Relaxed structures: In6O

In In6O, every O atom was replaced by Se or Te. Each began in the structure of In6O, and the atoms and the lattice relaxed within its symmetry.

In6Se (R-3m), relaxed in PBEsol (VASP):
{"group": "R-3m", "cell": {"a": 8.833, "c": 20.579}, "sites": [["In", "18h", 0.0232, 0.5116, 0.3093], ["In", "18h", 0.1072, 0.5536, 0.5537], ["Se", "6c", 0, 0, 0.4109]]}

In6Te (R-3m), relaxed in r2SCAN (VASP):
{"group": "R-3m", "cell": {"a": 9.22, "c": 20.635}, "sites": [["In", "18h", 0.0042, 0.5021, 0.3081], ["In", "18h", 0.1083, 0.2165, 0.8832], ["Te", "6c", 0, 0, 0.4059]]}

In6Te (R-3m), relaxed in PBEsol (VASP):
{"group": "R-3m", "cell": {"a": 9.145, "c": 20.499}, "sites": [["In", "18h", 0.0063, 0.5031, 0.3086], ["In", "18h", 0.1086, 0.2172, 0.8837], ["Te", "6c", 0, 0, 0.4091]]}
